Relaxed structures: YS2

In YS2, a fraction x of the S atoms was replaced by Se. Every composition used one cell of 12 atoms with 8 of these sites, and the atoms and the lattice relaxed.

YS2 (P-1), relaxed in HSE06 (our DFT code):
{"group": "P-1", "cell": {"a": 4.296, "b": 4.894, "c": 7.285, "alpha": 85.06, "beta": 90.0, "gamma": 63.97}, "sites": [["S", "2i", 0.1375, 0.7251, 0.8459], ["S", "2i", 0.3929, 0.2146, 0.5457], ["Y", "2i", 0.1775, 0.6448, 0.2217]]}

YS2 (started in P-1), relaxed in PBEsol (our DFT code):
{"group": "C2/m", "cell": {"a": 8.745, "b": 4.256, "c": 7.172, "beta": 95.64}, "sites": [["S", "4i", 0.1086, 0.5, 0.4533], ["S", "4i", 0.1362, 0, 0.8421], ["Y", "4i", 0.1774, 0, 0.2209]]}

YS2 (started in P-1), relaxed in r2SCAN (our DFT code):
{"group": "C2/m", "cell": {"a": 8.835, "b": 4.282, "c": 7.324, "beta": 95.53}, "sites": [["S", "4i", 0.1075, 0.5, 0.455], ["S", "4i", 0.1366, 0, 0.8466], ["Y", "4i", 0.1778, 0, 0.2216]]}

YS2 (P-1), relaxed in MS0 (VASP):
{"group": "P-1", "cell": {"a": 4.306, "b": 4.916, "c": 7.337, "alpha": 94.84, "beta": 90.01, "gamma": 115.96}, "sites": [["S", "2i", 0.138, 0.2748, 0.8474], ["S", "2i", 0.3935, 0.7862, 0.5451], ["Y", "2i", 0.1769, 0.3552, 0.2224]]}

YS2 (started in P-1), relaxed in r2SCAN+D3(BJ)-ATM (our DFT code):
{"group": "C2/m", "cell": {"a": 8.816, "b": 4.257, "c": 7.295, "beta": 95.58}, "sites": [["S", "4i", 0.1076, 0.5, 0.4552], ["S", "4i", 0.136, 0, 0.8461], ["Y", "4i", 0.1778, 0, 0.2214]]}

YS2 (P-1), relaxed in M06-SX (VASP):
{"group": "P-1", "cell": {"a": 4.241, "b": 4.934, "c": 7.366, "alpha": 94.89, "beta": 90.01, "gamma": 115.44}, "sites": [["S", "2i", 0.1356, 0.2709, 0.8469], ["S", "2i", 0.394, 0.7876, 0.5429], ["Y", "2i", 0.1773, 0.3549, 0.2202]]}

Y4SeS7 (P1), relaxed in PBEsol (our DFT code):
12
Lattice="-4.4056 2.1556 -0.0126 4.4071 6.4697 0.0088 -3.7011 -2.1537 -7.1327" pbc="T T T"
S -5.027 2.156 -6.012
S -0.602 4.316 -5.991
Y -2.3 2.149 -5.515
Y -2.282 6.479 -5.542
S -3.069 0.005 -3.905
S -3.069 4.313 -3.934
S -0.624 2.154 -3.234
S -0.631 6.473 -3.204
Y -1.354 0.035 -1.583
Y -1.455 4.274 -1.597
Se 1.29 4.338 -1.173
S -3.074 2.136 -1.129

Y4SeS7 (P1), relaxed in r2SCAN (our DFT code):
12
Lattice="-4.4519 2.16 -0.0132 4.4544 6.4851 0.0096 -3.741 -2.1594 -7.3122" pbc="T T T"
S -5.081 2.16 -6.196
S -0.604 4.326 -6.181
Y -2.301 6.492 -5.684
Y -2.321 2.154 -5.646
S -3.112 0.003 -3.987
S -3.111 4.324 -4.009
S -0.622 2.157 -3.333
S -0.627 6.49 -3.313
Y -1.373 0.032 -1.627
Y -1.471 4.287 -1.64
Se 1.299 4.346 -1.152
S -3.108 2.143 -1.126

Y4SeS7 (P1), relaxed in r2SCAN+D3(BJ)-ATM (our DFT code):
12
Lattice="-4.4419 2.1477 -0.0116 4.4443 6.4481 0.008 -3.7301 -2.1469 -7.2795" pbc="T T T"
S -5.063 2.148 -6.164
S -0.596 4.301 -6.15
Y -2.294 6.455 -5.66
Y -2.314 2.142 -5.623
S -3.102 0.002 -3.968
S -3.102 4.3 -3.99
S -0.62 2.146 -3.319
S -0.625 6.452 -3.299
Y -1.369 0.032 -1.618
Y -1.468 4.263 -1.632
Se 1.292 4.323 -1.152
S -3.105 2.13 -1.123

YSeS (P1), relaxed in HSE06 (our DFT code):
12
Lattice="-4.5479 2.1893 -0.0125 4.5476 6.5672 0.0122 -3.8202 -2.1887 -7.4395" pbc="T T T"
Se -5.167 2.19 -6.28
Se -0.62 4.379 -6.268
Y -2.385 2.19 -5.805
Y -2.385 6.568 -5.806
S -3.105 0.001 -4.082
S -3.105 4.379 -4.082
Se -0.653 2.189 -3.378
Se -0.653 6.567 -3.378
Y -1.502 0 -1.645
Y -1.502 4.378 -1.645
S -3.197 2.189 -1.141
S 1.351 4.378 -1.128

YSeS (started in P1), relaxed in PBEsol (our DFT code):
{"group": "Cm", "cell": {"a": 9.039, "b": 4.331, "c": 7.355, "beta": 95.59}, "sites": [["S", "2a", 0.3657, 0.5, 0.1559], ["S", "2a", 0.383, 0, 0.5493], ["Se", "2a", 0.1093, 0.5, 0.4539], ["Se", "2a", 0.1344, 0, 0.8394], ["Y", "2a", 0.1824, 0, 0.2197], ["Y", "2a", 0.325, 0.5, 0.7818]]}

YSeS (started in P1), relaxed in r2SCAN (our DFT code):
{"group": "Cm", "cell": {"a": 9.134, "b": 4.361, "c": 7.505, "beta": 95.47}, "sites": [["S", "2a", 0.3646, 0.5, 0.1517], ["S", "2a", 0.3849, 0, 0.5474], ["Se", "2a", 0.1084, 0.5, 0.4549], ["Se", "2a", 0.1347, 0, 0.8447], ["Y", "2a", 0.1829, 0, 0.2206], ["Y", "2a", 0.3244, 0.5, 0.7806]]}

YSeS (P1), relaxed in MS0 (VASP):
12
Lattice="-4.5691 2.1977 -0.0175 4.5692 6.5932 0.0176 -3.8463 -2.1979 -7.4924" pbc="T T T"
Se -5.196 2.197 -6.339
Se -0.627 4.395 -6.322
Y -2.401 2.197 -5.84
Y -2.401 6.592 -5.84
S -3.125 -0.001 -4.111
S -3.125 4.395 -4.111
Se -0.661 2.198 -3.4
Se -0.661 6.593 -3.4
Y -1.512 0 -1.662
Y -1.512 4.396 -1.662
S -3.213 2.198 -1.143
S 1.356 4.396 -1.125

YSeS (started in P1), relaxed in r2SCAN+D3(BJ)-ATM (our DFT code):
{"group": "Cm", "cell": {"a": 9.112, "b": 4.333, "c": 7.477, "beta": 95.53}, "sites": [["S", "2a", 0.3653, 0.5, 0.1522], ["S", "2a", 0.3847, 0, 0.5471], ["Se", "2a", 0.1084, 0.5, 0.4552], ["Se", "2a", 0.1341, 0, 0.8443], ["Y", "2a", 0.1829, 0, 0.2204], ["Y", "2a", 0.3244, 0.5, 0.7808]]}

YSeS (P1), relaxed in M06-SX (VASP):
12
Lattice="-4.6075 2.1552 -0.0173 4.6071 6.4649 0.0169 -3.8777 -2.1545 -7.5296" pbc="T T T"
Se -5.217 2.156 -6.373
Se -0.61 4.311 -6.356
Y -2.421 2.156 -5.886
Y -2.421 6.466 -5.886
S -3.165 0.002 -4.108
S -3.165 4.312 -4.108
Se -0.657 2.154 -3.44
Se -0.657 6.464 -3.44
Y -1.524 -0.001 -1.651
Y -1.525 4.309 -1.651
S -3.257 2.155 -1.15
S 1.351 4.309 -1.133

Y2Se3S (P1), relaxed in HSE06 (our DFT code):
12
Lattice="-4.6048 2.2346 -0.0232 4.6046 6.7033 0.0231 -3.8857 -2.2343 -7.4625" pbc="T T T"
Se -5.237 2.235 -6.295
Se -0.633 4.469 -6.272
Y -2.382 2.235 -5.786
Y -2.383 6.704 -5.786
Se -3.231 0.001 -4.094
Se -3.231 4.47 -4.094
S -0.725 2.234 -3.347
S -0.725 6.703 -3.347
Y -1.455 0 -1.703
Y -1.455 4.469 -1.703
Se -3.232 2.234 -1.187
Se 1.372 4.469 -1.163

Y2Se3S (started in P1), relaxed in PBEsol (our DFT code):
{"group": "Cm", "cell": {"a": 9.149, "b": 4.46, "c": 7.303, "beta": 95.28}, "sites": [["S", "2a", 0.1153, 0.5, 0.4456], ["Se", "2a", 0.1333, 0, 0.8367], ["Se", "2a", 0.3641, 0.5, 0.1628], ["Se", "2a", 0.3926, 0, 0.5513], ["Y", "2a", 0.1754, 0, 0.2274], ["Y", "2a", 0.3191, 0.5, 0.7762]]}

Y2Se3S (started in P1), relaxed in r2SCAN (our DFT code):
{"group": "Cm", "cell": {"a": 9.247, "b": 4.446, "c": 7.526, "beta": 95.25}, "sites": [["S", "2a", 0.1141, 0.5, 0.4502], ["Se", "2a", 0.1335, 0, 0.8436], ["Se", "2a", 0.3642, 0.5, 0.1559], ["Se", "2a", 0.393, 0, 0.5468], ["Y", "2a", 0.176, 0, 0.2274], ["Y", "2a", 0.319, 0.5, 0.7761]]}

Y2Se3S (started in P1), relaxed in r2SCAN+D3(BJ)-ATM (our DFT code):
{"group": "Cm", "cell": {"a": 9.226, "b": 4.418, "c": 7.494, "beta": 95.3}, "sites": [["S", "2a", 0.1143, 0.5, 0.4504], ["Se", "2a", 0.1328, 0, 0.8431], ["Se", "2a", 0.3648, 0.5, 0.1565], ["Se", "2a", 0.393, 0, 0.5465], ["Y", "2a", 0.176, 0, 0.2271], ["Y", "2a", 0.319, 0.5, 0.7763]]}

YSe2 (P-1), relaxed in HSE06 (our DFT code):
{"group": "P-1", "cell": {"a": 4.47, "b": 5.183, "c": 7.63, "alpha": 85.06, "beta": 90.0, "gamma": 64.46}, "sites": [["Se", "2i", 0.1345, 0.7312, 0.8442], ["Se", "2i", 0.385, 0.2304, 0.5481], ["Y", "2i", 0.1782, 0.6432, 0.2188]]}

YSe2 (P-1), relaxed in PBEsol (our DFT code):
{"group": "P-1", "cell": {"a": 4.409, "b": 5.146, "c": 7.529, "alpha": 84.93, "beta": 90.0, "gamma": 64.63}, "sites": [["Se", "2i", 0.1325, 0.7351, 0.8406], ["Se", "2i", 0.3829, 0.2346, 0.5481], ["Y", "2i", 0.1782, 0.6434, 0.2172]]}

YSe2 (P-1), relaxed in r2SCAN (our DFT code):
{"group": "P-1", "cell": {"a": 4.444, "b": 5.196, "c": 7.68, "alpha": 85.03, "beta": 90.0, "gamma": 64.68}, "sites": [["Se", "2i", 0.1335, 0.7331, 0.8458], ["Se", "2i", 0.3845, 0.2312, 0.5471], ["Y", "2i", 0.1786, 0.6427, 0.2186]]}

YSe2 (P-1), relaxed in MS0 (VASP):
{"group": "P-1", "cell": {"a": 4.497, "b": 5.204, "c": 7.672, "alpha": 94.79, "beta": 90.01, "gamma": 115.6}, "sites": [["Se", "2i", 0.1345, 0.2693, 0.8456], ["Se", "2i", 0.3843, 0.7692, 0.5487], ["Y", "2i", 0.1788, 0.3569, 0.2198]]}

YSe2 (P-1), relaxed in r2SCAN+D3(BJ)-ATM (our DFT code):
{"group": "P-1", "cell": {"a": 4.413, "b": 5.179, "c": 7.651, "alpha": 84.96, "beta": 90.0, "gamma": 64.79}, "sites": [["Se", "2i", 0.1328, 0.7345, 0.8452], ["Se", "2i", 0.3844, 0.2315, 0.5466], ["Y", "2i", 0.1786, 0.6427, 0.2182]]}

YSe2 (P-1), relaxed in M06-SX (VASP):
{"group": "P-1", "cell": {"a": 4.382, "b": 5.222, "c": 7.72, "alpha": 85.13, "beta": 89.99, "gamma": 65.2}, "sites": [["Se", "2i", 0.1323, 0.7358, 0.8463], ["Se", "2i", 0.3863, 0.2285, 0.5442], ["Y", "2i", 0.178, 0.6432, 0.2169]]}
